Relaxed structures: ZrNi8Zn3

One point defect at a time was put into ZrNi8Zn3: Ni vacancy (site 1 of 4); Zr-on-Ni antisite (site 2 of 4); Zn vacancy (next to 12 Ni and 4 Zn). The perfect cell has 36 atoms. Its lattice was held, and the atoms relaxed.

ZrNi8Zn3 (P3m1), relaxed in r2SCAN+rVV10:
{"group": "P3m1", "cell": {"a": 4.685, "c": 7.633}, "sites": [["Ni", "1b", "1/3", "2/3", 0.0736], ["Ni", "1b", "1/3", "2/3", 0.5734], ["Ni", "3d", 0.1643, 0.3287, 0.3252], ["Ni", "3d", 0.5026, 0.0052, 0.8195], ["Zn", "1a", 0, 0, 0.6201], ["Zn", "1c", "2/3", "1/3", 0.1539], ["Zn", "1c", "2/3", "1/3", 0.516], ["Zr", "1a", 0, 0, 0.9994]]}

A neutral Ni vacancy (site 1 of 4) in ZrNi8Zn3 (P3m1), 36-atom cell, relaxed in r2SCAN:
{"group": "P31m", "cell": {"a": 8.142, "c": 7.66}, "sites": [["Ni", "1a", 0, 0, 0.5673], ["Ni", "2b", "1/3", "2/3", 0.0764], ["Ni", "2b", "1/3", "2/3", 0.5766], ["Ni", "3c", 0, 0.1665, 0.3116], ["Ni", "3c", 0, 0.8321, 0.8191], ["Ni", "6d", 0.1635, 0.6663, 0.8238], ["Ni", "6d", 0.1659, 0.4944, 0.3273], ["Zn", "3c", 0, 0.3293, 0.6191], ["Zn", "3c", 0, 0.6607, 0.1542], ["Zn", "3c", 0, 0.6634, 0.516], ["Zr", "3c", 0, 0.3267, 0.9993]]}

A neutral Ni vacancy (site 1 of 4) in ZrNi8Zn3 (P3m1), 36-atom cell, relaxed in PBEsol:
{"group": "P31m", "cell": {"a": 8.119, "c": 7.628}, "sites": [["Ni", "1a", 0, 0, 0.5694], ["Ni", "2b", "1/3", "2/3", 0.0756], ["Ni", "2b", "1/3", "2/3", 0.5758], ["Ni", "3c", 0, 0.1663, 0.3114], ["Ni", "3c", 0, 0.8324, 0.8235], ["Ni", "6d", 0.1637, 0.6669, 0.8234], ["Ni", "6d", 0.1657, 0.4944, 0.3265], ["Zn", "3c", 0, 0.3295, 0.6195], ["Zn", "3c", 0, 0.6623, 0.1522], ["Zn", "3c", 0, 0.6645, 0.5159], ["Zr", "3c", 0, 0.3285, 0.9996]]}

A neutral Ni vacancy (site 1 of 4) in ZrNi8Zn3 (P3m1), 36-atom cell, relaxed in r2SCAN+rVV10:
{"group": "P31m", "cell": {"a": 8.114, "c": 7.633}, "sites": [["Ni", "1a", 0, 0, 0.5674], ["Ni", "2b", "1/3", "2/3", 0.0765], ["Ni", "2b", "1/3", "2/3", 0.5766], ["Ni", "3c", 0, 0.1664, 0.3113], ["Ni", "3c", 0, 0.8321, 0.8195], ["Ni", "6d", 0.1634, 0.6663, 0.8236], ["Ni", "6d", 0.1658, 0.4944, 0.3275], ["Zn", "3c", 0, 0.3296, 0.6194], ["Zn", "3c", 0, 0.6606, 0.1539], ["Zn", "3c", 0, 0.6639, 0.5156], ["Zr", "3c", 0, 0.3265, 0.9996]]}

A neutral Zr-on-Ni antisite (site 2 of 4) in ZrNi8Zn3 (P3m1), 36-atom cell, relaxed in r2SCAN:
{"group": "P31m", "cell": {"a": 8.142, "c": 7.66}, "sites": [["Ni", "1a", 0, 0, 0.0671], ["Ni", "2b", "1/3", "2/3", 0.0766], ["Ni", "2b", "1/3", "2/3", 0.5763], ["Ni", "3c", 0, 0.1728, 0.3084], ["Ni", "3c", 0, 0.8253, 0.8213], ["Ni", "6d", 0.1643, 0.6659, 0.8222], ["Ni", "6d", 0.1655, 0.4973, 0.3283], ["Zn", "3c", 0, 0.3476, 0.624], ["Zn", "3c", 0, 0.6479, 0.5138], ["Zn", "3c", 0, 0.6637, 0.156], ["Zr", "1a", 0, 0, 0.5669], ["Zr", "3c", 0, 0.3352, 0.9994]]}

A neutral Zr-on-Ni antisite (site 2 of 4) in ZrNi8Zn3 (P3m1), 36-atom cell, relaxed in PBEsol:
{"group": "P31m", "cell": {"a": 8.119, "c": 7.628}, "sites": [["Ni", "1a", 0, 0, 0.0643], ["Ni", "2b", "1/3", "2/3", 0.0774], ["Ni", "2b", "1/3", "2/3", 0.5773], ["Ni", "3c", 0, 0.1725, 0.3058], ["Ni", "3c", 0, 0.8256, 0.8189], ["Ni", "6d", 0.1642, 0.6658, 0.8238], ["Ni", "6d", 0.1655, 0.4969, 0.3291], ["Zn", "3c", 0, 0.3466, 0.6249], ["Zn", "3c", 0, 0.6477, 0.5146], ["Zn", "3c", 0, 0.6632, 0.1547], ["Zr", "1a", 0, 0, 0.5641], ["Zr", "3c", 0, 0.3349, 0.9999]]}

A neutral Zr-on-Ni antisite (site 2 of 4) in ZrNi8Zn3 (P3m1), 36-atom cell, relaxed in r2SCAN+rVV10:
{"group": "P31m", "cell": {"a": 8.114, "c": 7.633}, "sites": [["Ni", "1a", 0, 0, 0.0672], ["Ni", "2b", "1/3", "2/3", 0.0766], ["Ni", "2b", "1/3", "2/3", 0.5763], ["Ni", "3c", 0, 0.1728, 0.3086], ["Ni", "3c", 0, 0.8253, 0.8214], ["Ni", "6d", 0.1643, 0.666, 0.822], ["Ni", "6d", 0.1655, 0.4973, 0.3284], ["Zn", "3c", 0, 0.3476, 0.6242], ["Zn", "3c", 0, 0.6482, 0.5134], ["Zn", "3c", 0, 0.6637, 0.1557], ["Zr", "1a", 0, 0, 0.567], ["Zr", "3c", 0, 0.3352, 0.9996]]}

A neutral Zn vacancy (next to 12 Ni and 4 Zn) in ZrNi8Zn3 (P3m1), 36-atom cell, relaxed in r2SCAN:
{"group": "P31m", "cell": {"a": 8.142, "c": 7.66}, "sites": [["Ni", "3c", 0, 0.1641, 0.8201], ["Ni", "3c", 0, 0.3349, 0.5728], ["Ni", "3c", 0, 0.336, 0.0733], ["Ni", "3c", 0, 0.5035, 0.3275], ["Ni", "6d", 0.1671, 0.8297, 0.3227], ["Ni", "6d", 0.1697, 0.5019, 0.8185], ["Zn", "1a", 0, 0, 0.1854], ["Zn", "2b", "1/3", "2/3", 0.152], ["Zn", "2b", "1/3", "2/3", 0.5181], ["Zn", "3c", 0, 0.6877, 0.6154], ["Zr", "3c", 0, 0.6694, 0.9985]]}

A neutral Zn vacancy (next to 12 Ni and 4 Zn) in ZrNi8Zn3 (P3m1), 36-atom cell, relaxed in PBEsol:
{"group": "P31m", "cell": {"a": 8.119, "c": 7.628}, "sites": [["Ni", "3c", 0, 0.164, 0.8208], ["Ni", "3c", 0, 0.3349, 0.5728], ["Ni", "3c", 0, 0.336, 0.0731], ["Ni", "3c", 0, 0.5035, 0.3271], ["Ni", "6d", 0.1668, 0.8297, 0.3223], ["Ni", "6d", 0.1698, 0.5021, 0.819], ["Zn", "1a", 0, 0, 0.183], ["Zn", "2b", "1/3", "2/3", 0.151], ["Zn", "2b", "1/3", "2/3", 0.5181], ["Zn", "3c", 0, 0.6883, 0.6159], ["Zr", "3c", 0, 0.6692, 0.999]]}

A neutral Zn vacancy (next to 12 Ni and 4 Zn) in ZrNi8Zn3 (P3m1), 36-atom cell, relaxed in r2SCAN+rVV10:
{"group": "P31m", "cell": {"a": 8.114, "c": 7.633}, "sites": [["Ni", "3c", 0, 0.164, 0.8197], ["Ni", "3c", 0, 0.3347, 0.5728], ["Ni", "3c", 0, 0.3357, 0.0733], ["Ni", "3c", 0, 0.5034, 0.3275], ["Ni", "6d", 0.1669, 0.8298, 0.323], ["Ni", "6d", 0.1697, 0.502, 0.8183], ["Zn", "1a", 0, 0, 0.1845], ["Zn", "2b", "1/3", "2/3", 0.1519], ["Zn", "2b", "1/3", "2/3", 0.5175], ["Zn", "3c", 0, 0.6863, 0.6159], ["Zr", "3c", 0, 0.6693, 0.9988]]}
